Relaxed structures: Sc5Al2N7

A uniaxial stress strained Sc5Al2N7 along [11-20]. Positive strain is tensile. Indices refer to the conventional cell of the ordered crystal (R-3m). On the cubic axes of the simpler crystal in which Al and Sc aren't told apart, [11-20] is of the type <110>. The atoms and the rest of the lattice relaxed, so that the only stress is the imposed one.

Sc5Al2N7 (R-3m), +1.5% uniaxial strain along [11-20], relaxed in PBE (Quantum ESPRESSO):
{"group": "C2/m", "cell": {"a": 5.374, "b": 3.163, "c": 17.763, "beta": 96.14}, "sites": [["Al", "4i", 0.0702, 0.5, 0.7129], ["N", "2d", 0, 0.5, 0.5], ["N", "4i", 0.0786, 0, 0.2229], ["N", "4i", 0.1403, 0.5, 0.9257], ["N", "4i", 0.2189, 0, 0.6486], ["Sc", "2a", 0, 0, 0], ["Sc", "4i", 0.1404, 0, 0.4255], ["Sc", "4i", 0.2193, 0.5, 0.1488]]}

Sc5Al2N7 (R-3m), +3% uniaxial strain along [11-20], relaxed in PBE (Quantum ESPRESSO):
{"group": "C2/m", "cell": {"a": 5.352, "b": 3.209, "c": 17.746, "beta": 96.5}, "sites": [["Al", "4i", 0.0693, 0.5, 0.7129], ["N", "2d", 0, 0.5, 0.5], ["N", "4i", 0.0828, 0, 0.2228], ["N", "4i", 0.1388, 0.5, 0.9257], ["N", "4i", 0.2216, 0, 0.6485], ["Sc", "2a", 0, 0, 0], ["Sc", "4i", 0.139, 0, 0.4255], ["Sc", "4i", 0.2222, 0.5, 0.1487]]}

Sc5Al2N7 (R-3m), +4.5% uniaxial strain along [11-20], relaxed in PBE (Quantum ESPRESSO):
{"group": "C2/m", "cell": {"a": 5.333, "b": 3.256, "c": 17.735, "beta": 96.86}, "sites": [["Al", "4i", 0.0686, 0.5, 0.7129], ["N", "2d", 0, 0.5, 0.5], ["N", "4i", 0.0868, 0, 0.2226], ["N", "4i", 0.1373, 0.5, 0.9257], ["N", "4i", 0.2241, 0, 0.6483], ["Sc", "2a", 0, 0, 0], ["Sc", "4i", 0.1377, 0, 0.4256], ["Sc", "4i", 0.225, 0.5, 0.1487]]}

Sc5Al2N7 (R-3m), +4.5% uniaxial strain along [11-20], other dimensions held, relaxed in PBE (Quantum ESPRESSO):
{"group": "C2/m", "cell": {"a": 5.397, "b": 3.256, "c": 17.786, "beta": 95.8}, "sites": [["Al", "4i", 0.0694, 0.5, 0.7129], ["N", "2d", 0, 0.5, 0.5], ["N", "4i", 0.0826, 0, 0.2226], ["N", "4i", 0.1388, 0.5, 0.9257], ["N", "4i", 0.2214, 0, 0.6483], ["Sc", "2a", 0, 0, 0], ["Sc", "4i", 0.1394, 0, 0.4256], ["Sc", "4i", 0.2217, 0.5, 0.1487]]}
